Relaxed structures: Hf2ZrTiO8

In Hf2ZrTiO8, every Ti atom was replaced by Si, Ge, Nb or Sn. Each began in the structure of Hf2ZrTiO8, and the atoms and the lattice relaxed within its symmetry.

Hf2ZrSnO8 (Pmm2), unstable to distortion according to a learned potential, relaxed in PBEsol (VASP):
{"group": "Pmm2", "cell": {"a": 3.563, "b": 3.568, "c": 10.458}, "sites": [["Hf", "1a", 0, 0, 0.497], ["Hf", "1d", 0.5, 0.5, 0.2508], ["O", "1b", 0, 0.5, 0.1009], ["O", "1b", 0, 0.5, 0.3472], ["O", "1b", 0, 0.5, 0.5924], ["O", "1b", 0, 0.5, 0.8471], ["O", "1c", 0.5, 0, 0.1549], ["O", "1c", 0.5, 0, 0.4013], ["O", "1c", 0.5, 0, 0.6507], ["O", "1c", 0.5, 0, 0.9059], ["Sn", "1d", 0.5, 0.5, 0.7487], ["Zr", "1a", 0, 0, 0.0031]]}

Hf2ZrSnO8 (Pmm2), held on the lattice of Hf2ZrTiO8, relaxed in PBEsol (VASP):
{"group": "Pmm2", "cell": {"a": 3.519, "b": 3.521, "c": 10.267}, "sites": [["Hf", "1a", 0, 0, 0.4973], ["Hf", "1d", 0.5, 0.5, 0.2508], ["O", "1b", 0, 0.5, 0.1044], ["O", "1b", 0, 0.5, 0.3511], ["O", "1b", 0, 0.5, 0.5967], ["O", "1b", 0, 0.5, 0.8502], ["O", "1c", 0.5, 0, 0.1509], ["O", "1c", 0.5, 0, 0.3978], ["O", "1c", 0.5, 0, 0.6477], ["O", "1c", 0.5, 0, 0.9016], ["Sn", "1d", 0.5, 0.5, 0.7489], ["Zr", "1a", 0, 0, 0.0027]]}
